Crystal record: Pb2SnSiCl12 (C2)

This crystal was modelled from PbGeI6 (P312; itself made from BiI3 by substitution) by replacing I by Cl, then replacing Ge by Si, then replacing 50% of the Si by Sn in an ordered pattern.

Method
The geometry is from PBE+D3(BJ) (GPAW, 550 eV cutoff) under symmetry constraints. Single-point runs followed with the hybrid HSE06@PBE (GPAW).

Computing times, on virtual CPUs of a shared server
Method | k-points | One run
PBE+D3(BJ) (GPAW) | 4×4×4 | 3.6 min on 6 CPUs
r2SCAN+D3(BJ) (VASP) | 4×4×4 | not given
HSE06@PBE (GPAW) | 3×3×3 | 5.8 min on 8 CPUs
One run is the wall time to compute the 16-atom cell from scratch, at fixed geometry with those k-points, plus any analysis of its bands, orbitals and charges, which differs between methods.

A machine-learned potential finds that this structure, once disturbed, distorts and gains at least 12 meV per atom. Spin-orbit coupling is left out of the properties listed below, though the crystal holds Pb.

Structure
data_Pb2SnSiCl12
_symmetry_space_group_name_H-M 'C2'
_symmetry_Int_Tables_number 5
_cell_length_a 13.749
_cell_length_b 11.861
_cell_length_c 6.84
_cell_angle_alpha 90
_cell_angle_beta 119.67
_cell_angle_gamma 90
loop_
_atom_site_label
_atom_site_fract_x
_atom_site_fract_y
_atom_site_fract_z
Sn1 0 0.1681 0
Si1 0 0.6654 0.5
Cl1 0.3897 0.2951 0.5313
Cl2 0.3784 0.8126 0.0291
Cl3 0.39 0.0315 0.518
Cl4 0.3781 0.5191 0.0163
Cl5 0.1198 0.1709 0.4137
Cl6 0.3878 0.1707 0.126
Pb1 0 0.5059 0
Pb2 0 0.994 0.5

Properties
Property | Method and value
Band gap (eV) | PBE+D3(BJ) gives 2.40, HSE06@PBE gives 3.46
Formation energy (eV/atom) | PBE+D3(BJ) gives −1.152
Volume per atom (Å³) | PBE+D3(BJ) gives 30.29

In PBE+D3(BJ) the gap is indirect; the valence edge is mainly Cl p; the conduction edge is mainly Sn s and Cl p.

Stability
At 0 K, the machine-learned potential PET-OMAD-S+D3(BJ) finds it unstable, with imaginary vibration at the zone centre (down to 41i cm⁻¹).